Relaxed structures: SnGeN2

Biaxial strain was applied to SnGeN2 in the (001) plane. Positive strain is tensile. Indices refer to the conventional cell of the ordered crystal (Ima2). The atoms and the rest of the lattice relaxed, so that the only stress is the imposed one.

SnGeN2 (Ima2), +0.5% biaxial strain in the (001) plane, relaxed in PBEsol (GPAW):
{"group": "Ima2", "cell": {"a": 5.66, "b": 7.736, "c": 5.087}, "sites": [["Ge", "4b", 0.25, 0.1317, 0.2524], ["N", "4a", 0, 0, 0.4077], ["N", "4b", 0.25, 0.1428, 0.8906], ["Sn", "4b", 0.25, 0.6204, 0.1994]]}

SnGeN2 (Ima2), +1% biaxial strain in the (001) plane, relaxed in PBEsol (GPAW):
{"group": "Ima2", "cell": {"a": 5.688, "b": 7.775, "c": 5.075}, "sites": [["Ge", "4b", 0.25, 0.1317, 0.2527], ["N", "4a", 0, 0, 0.4073], ["N", "4b", 0.25, 0.1436, 0.8902], ["Sn", "4b", 0.25, 0.6192, 0.1997]]}

SnGeN2 (Ima2), +1.5% biaxial strain in the (001) plane, relaxed in PBEsol (GPAW):
{"group": "Ima2", "cell": {"a": 5.717, "b": 7.813, "c": 5.064}, "sites": [["Ge", "4b", 0.25, 0.1317, 0.2531], ["N", "4a", 0, 0, 0.4069], ["N", "4b", 0.25, 0.1443, 0.8899], ["Sn", "4b", 0.25, 0.6181, 0.2001]]}

SnGeN2 (Ima2), +1.5% biaxial strain in the (001) plane, other dimensions held, relaxed in PBEsol (GPAW):
{"group": "Ima2", "cell": {"a": 5.717, "b": 7.813, "c": 5.098}, "sites": [["Ge", "4b", 0.25, 0.1319, 0.2529], ["N", "4a", 0, 0, 0.4066], ["N", "4b", 0.25, 0.1445, 0.8914], ["Sn", "4b", 0.25, 0.6176, 0.1991]]}
